Relaxed structures: Zr4AsN2S

One point defect at a time was put into Zr4AsN2S: Zr vacancy (site 1 of 2); N interstitial; S interstitial. The perfect cell has 32 atoms. Its lattice was held, and the atoms relaxed.

Zr4AsN2S (P-6m2), relaxed in PBEsol:
{"group": "P-6m2", "cell": {"a": 3.379, "c": 12.1}, "sites": [["As", "1a", 0, 0, 0], ["N", "2i", "2/3", "1/3", 0.2542], ["S", "1d", "1/3", "2/3", 0.5], ["Zr", "2g", 0, 0, 0.3526], ["Zr", "2h", "1/3", "2/3", 0.1572]]}

A neutral Zr vacancy (site 1 of 2) in Zr4AsN2S (P-6m2), 32-atom cell, relaxed in r2SCAN:
{"group": "P3m1", "cell": {"a": 6.856, "c": 12.106}, "sites": [["As", "1b", "1/3", "2/3", 0.0005], ["As", "3d", 0.3397, 0.1699, 0.0001], ["N", "1c", "2/3", "1/3", 0.2614], ["N", "1c", "2/3", "1/3", 0.7458], ["N", "3d", 0.1597, 0.3194, 0.2515], ["N", "3d", 0.1664, 0.3328, 0.7438], ["S", "1a", 0, 0, 0.5004], ["S", "3d", 0.0009, 0.5004, 0.5018], ["Zr", "1a", 0, 0, 0.1468], ["Zr", "1a", 0, 0, 0.8444], ["Zr", "1b", "1/3", "2/3", 0.6455], ["Zr", "3d", 0.0002, 0.5001, 0.8442], ["Zr", "3d", 0.009, 0.5045, 0.1612], ["Zr", "3d", 0.3247, 0.1624, 0.3507], ["Zr", "3d", 0.3389, 0.1694, 0.6476]]}

A neutral Zr vacancy (site 1 of 2) in Zr4AsN2S (P-6m2), 32-atom cell, relaxed in PBEsol:
{"group": "P3m1", "cell": {"a": 6.758, "c": 12.1}, "sites": [["As", "1a", 0, 0, 0.0005], ["As", "3d", 0.0066, 0.5033, 0.0003], ["N", "1b", "1/3", "2/3", 0.2608], ["N", "1b", "1/3", "2/3", 0.7451], ["N", "3d", 0.3339, 0.167, 0.7438], ["N", "3d", 0.3447, 0.1723, 0.2532], ["S", "1c", "2/3", "1/3", 0.5005], ["S", "3d", 0.1653, 0.3307, 0.501], ["Zr", "1a", 0, 0, 0.6448], ["Zr", "1c", "2/3", "1/3", 0.1487], ["Zr", "1c", "2/3", "1/3", 0.8436], ["Zr", "3d", 0.0045, 0.5023, 0.6461], ["Zr", "3d", 0.1628, 0.3255, 0.162], ["Zr", "3d", 0.1665, 0.333, 0.8429], ["Zr", "3d", 0.5037, 0.0074, 0.352]]}

A neutral N interstitial in Zr4AsN2S (P-6m2), 32-atom cell, relaxed in r2SCAN:
{"group": "P-6m2", "cell": {"a": 6.856, "c": 12.106}, "sites": [["As", "1a", 0, 0, 0], ["As", "3j", 0.023, 0.5115, 0], ["N", "1e", "2/3", "1/3", 0], ["N", "2h", "1/3", "2/3", 0.257], ["N", "6n", 0.337, 0.1685, 0.2596], ["S", "1f", "2/3", "1/3", 0.5], ["S", "3k", 0.1657, 0.3313, 0.5], ["Zr", "2g", 0, 0, 0.3525], ["Zr", "2i", "2/3", "1/3", 0.1702], ["Zr", "6n", 0.0055, 0.5027, 0.3548], ["Zr", "6n", 0.1657, 0.3314, 0.1608]]}

A neutral N interstitial in Zr4AsN2S (P-6m2), 32-atom cell, relaxed in PBEsol:
{"group": "P-6m2", "cell": {"a": 6.758, "c": 12.1}, "sites": [["As", "1a", 0, 0, 0], ["As", "3j", 0.0237, 0.5118, 0], ["N", "1e", "2/3", "1/3", 0], ["N", "2h", "1/3", "2/3", 0.2574], ["N", "6n", 0.3354, 0.1677, 0.2596], ["S", "1f", "2/3", "1/3", 0.5], ["S", "3k", 0.1658, 0.3316, 0.5], ["Zr", "2g", 0, 0, 0.3546], ["Zr", "2i", "2/3", "1/3", 0.1702], ["Zr", "6n", 0.0037, 0.5019, 0.3563], ["Zr", "6n", 0.1657, 0.3315, 0.1618]]}

A neutral S interstitial in Zr4AsN2S (P-6m2), 32-atom cell, relaxed in r2SCAN:
{"group": "P-6m2", "cell": {"a": 6.856, "c": 12.106}, "sites": [["As", "1e", "2/3", "1/3", 0], ["As", "3j", 0.2018, 0.4035, 0], ["N", "2g", 0, 0, 0.2568], ["N", "6n", 0.5063, 0.0126, 0.2578], ["S", "1a", 0, 0, 0], ["S", "1d", "1/3", "2/3", 0.5], ["S", "3k", 0.331, 0.1655, 0.5], ["Zr", "2h", "1/3", "2/3", 0.1785], ["Zr", "2i", "2/3", "1/3", 0.3565], ["Zr", "6n", 0.1655, 0.3311, 0.3535], ["Zr", "6n", 0.335, 0.1675, 0.1571]]}

A neutral S interstitial in Zr4AsN2S (P-6m2), 32-atom cell, relaxed in PBEsol:
{"group": "P-6m2", "cell": {"a": 6.758, "c": 12.1}, "sites": [["As", "1e", "2/3", "1/3", 0], ["As", "3j", 0.2019, 0.4038, 0], ["N", "2g", 0, 0, 0.2557], ["N", "6n", 0.5051, 0.0102, 0.2581], ["S", "1a", 0, 0, 0], ["S", "1d", "1/3", "2/3", 0.5], ["S", "3k", 0.3312, 0.1656, 0.5], ["Zr", "2h", "1/3", "2/3", 0.1784], ["Zr", "2i", "2/3", "1/3", 0.3572], ["Zr", "6n", 0.1651, 0.3302, 0.3552], ["Zr", "6n", 0.335, 0.1675, 0.158]]}
